Relaxed structures: Mo3Os

In Mo3Os, every Mo atom was replaced by Nb or Re. Each began in the structure of Mo3Os, and the atoms and the lattice relaxed within its symmetry.

Mo3Os (Pm-3n), relaxed in WC (GPAW):
{"group": "Pm-3n", "cell": {"a": 4.949}, "sites": [["Mo", "6c", 0, 0.5, 0.25], ["Os", "2a", 0, 0, 0]]}

Nb3Os (Pm-3n), relaxed in WC (GPAW):
{"group": "Pm-3n", "cell": {"a": 5.113}, "sites": [["Nb", "6c", 0, 0.5, 0.25], ["Os", "2a", 0, 0, 0]]}

Re3Os (Pm-3n), unstable to distortion according to a learned potential, relaxed in WC (GPAW):
{"group": "Pm-3n", "cell": {"a": 4.897}, "sites": [["Os", "2a", 0, 0, 0], ["Re", "6c", 0, 0.5, 0.25]]}

Re3Os (Pm-3n), unstable to distortion according to a learned potential, relaxed in r2SCAN (our DFT code):
{"group": "Pm-3n", "cell": {"a": 4.904}, "sites": [["Os", "2a", 0, 0, 0], ["Re", "6c", 0, 0.5, 0.25]]}

Nb3Os (Pm-3n), held on the lattice of Mo3Os, relaxed in PBEsol (our DFT code):
{"group": "Pm-3n", "cell": {"a": 4.942}, "sites": [["Nb", "6c", 0, 0.5, 0.25], ["Os", "2a", 0, 0, 0]]}

Nb3Os (Pm-3n), held on the lattice of Mo3Os, relaxed in WC (GPAW):
{"group": "Pm-3n", "cell": {"a": 4.949}, "sites": [["Nb", "6c", 0, 0.5, 0.25], ["Os", "2a", 0, 0, 0]]}

Nb3Os (Pm-3n), held on the lattice of Mo3Os, relaxed in r2SCAN (our DFT code):
{"group": "Pm-3n", "cell": {"a": 4.969}, "sites": [["Nb", "6c", 0, 0.5, 0.25], ["Os", "2a", 0, 0, 0]]}
